Monoclinic Hf3CuGa3 from first principles

The starting structure is a calculated one from the Alexandria database (agm005937331).

The geometry is from r2SCAN (our DFT code, 500 eV cutoff) under symmetry constraints. Values from PBEsol (our DFT code), the machine-learned potential SevenNet-l3i5 and the hybrid HSE06 (our DFT code) follow a separate relaxation.

Computing times, on virtual CPUs of a shared AMD EPYC server
Method | k-points | One run
r2SCAN (our DFT code) | 9×9×3 | 2.2 min on 2 CPUs
PBEsol (our DFT code) | 9×9×3 | 91 s on 2 CPUs
r2SCAN+SOC (our DFT code) | 9×9×3 | 2.7 min on 8 CPUs
SCAN+rVV10 (VASP) | 9×9×3 | not given
HSE06 (our DFT code) | 9×9×3 | 78 s on 16 CPUs
SevenNet-l3i5 | n/a | under 1 s on 1 CPU
One run is the wall time to compute the 14-atom cell from scratch, at fixed geometry with those k-points, plus any analysis of its bands, orbitals and charges, which differs between methods.

HSE06 tends to make a metal's bands too wide and its moments too large, so a GGA is often nearer to measurement. The density of states is a broadened average over interpolated bands, and can be 20% or more from the value at the Fermi level itself. The k-mesh alone can make changes of about 3% in the density of states, so its trend here is hardly resolved.

The crystal is monoclinic, C2/m (No. 12), with a = 9.971 Å, b = 3.970 Å, c = 13.026 Å, β = 109.3°. Its sites are Cu 4i (0.262, 0, 0.6092); Ga 4i (0.365, 0, 0.4551), 4i (0.617, 0, 0.0741), 4i (0.524, 0, 0.2309); Hf 4i (0.024, 0, 0.3760), 4i (0.894, 0, 0.0791), 4i (0.240, 0, 0.2242).

Property | Method and value
Formation energy (eV/atom) | r2SCAN gives −0.524, PBEsol gives −0.501, SevenNet-l3i5 gives −0.458, HSE06 gives −0.508
Bulk modulus (GPa) | PBEsol gives 138, SevenNet-l3i5 gives 124
Density of states within 0.4 eV of E_F (states/eV per atom) | r2SCAN gives 0.53, PBEsol gives 0.57, HSE06 gives 0.44
Shear modulus (GPa) | PBEsol gives 74, SevenNet-l3i5 gives 35

At 0 K, PBEsol finds no imaginary vibration at the zone centre.